Rb5KCo2O5 (Cm)

The starting structure is that of Rb6Fe2O5 (Cm), with Fe replaced by Co, and the Rb on one of its sites replaced by K.

Method
VASP relaxed the atoms and the lattice in PBE+U, with PBE PAW potentials (O, K_sv, Co, Rb_sv), a 520 eV cutoff, Gaussian smearing of 0.05 eV, U = 3.32 eV on Co d and 4×4×3 k-points along the computed cell's own vectors. r2SCAN was run once at that geometry, with no U, from the same starting spins. The spins are collinear and spin–orbit coupling is left out, so no moment has an orbital part. An atom's moment is the part within a sphere round it, so the atoms' moments needn't add up to the cell's. In a test, such moments on V to Ni lay typically 0.2 to 0.4 μB from measured ordered moments. In a test, a search of spin orders like the one below ended with antiparallel spins for three in four known antiferromagnets, and with parallel ones for seven in eight ferromagnets.

Computing times, on virtual CPUs of a shared Intel Xeon server
Method | k-points | Work | Runs | Total CPU time
PBE+U (VASP) | 4×4×3 | 1 cell of 13 atoms, relaxed | 14 | 4.2 h
r2SCAN (VASP) | 4×4×3 | 1 cell of 13 atoms, fixed geometry | 1 | 22 min
A total includes any relaxation, mostly from another method's geometry, and further runs for band edges, spin states, other properties or references, whose cells and meshes can differ.

The PBE+U formation energy is against the pure elements, each relaxed by the same method but with no U on Co. It includes the fitted corrections of Wang et al. (2021) that the Materials Project uses: −0.687 eV for each O and −1.638 eV for each Co. In a test on known compounds, such values lay typically 0.05 eV per atom from measured enthalpies, and over 0.18 in one case of ten. It doesn't show whether the crystal is stable against other compounds.

Structure
The crystal is monoclinic (Cm). Its 13-atom cell in POSCAR format:
Rb5KCo2O5
1.0
3.6159 -5.9567 -0.016
3.6159 5.9567 -0.016
-0.7131 0 6.9617
O K Co Rb
5 1 2 5
Direct
0.567 0.8384 0.2214
0.1637 0.4351 0.7708
0.8384 0.567 0.2214
0.0511 0.0511 0.436
0.4351 0.1637 0.7708
0.6151 0.6151 0.8506
0.8054 0.8054 0.2962
0.2137 0.2137 0.6754
0.2087 0.7964 0.9963
0.2444 0.7688 0.495
0.3507 0.3507 0.2058
0.7688 0.2444 0.495
0.7964 0.2087 0.9963

Spin moments in μB, in the same order of atoms:
PBE+U: 0.15 −0.15 0.15 0.00 −0.15 0.00 2.52 −2.52 0.00 0.00 0.00 0.00 0.00
r2SCAN: 0.19 −0.20 0.19 0.00 −0.20 0.00 2.47 −2.46 0.00 0.00 0.00 0.00 0.00

Results
Property | Method and value
Net spin moment of the 13-atom cell | PBE+U gives 0.00 μB, r2SCAN gives 0.00 μB
Formation energy | PBE+U gives −1.371 eV/atom
Volume | PBE+U gives 23.06 Å³ per atom

In PBE+U the state given has antiparallel spins that cancel, and a gap at the computed k-points. Its spins started with sizes of 4 μB on Co. The crystal was first relaxed from a start with parallel spins, and two other patterns of signs were then tried at that geometry. The lower lay 30 meV per atom of Co below the first state, so it was relaxed in its turn and is the one given. The first had parallel spins, with a net moment of 6.00 μB for this cell. An order that wasn't tried may lie lower. The relaxation kept the symmetry of the atoms and their starting spins. Any distortions of under 0.02 Å were then averaged out.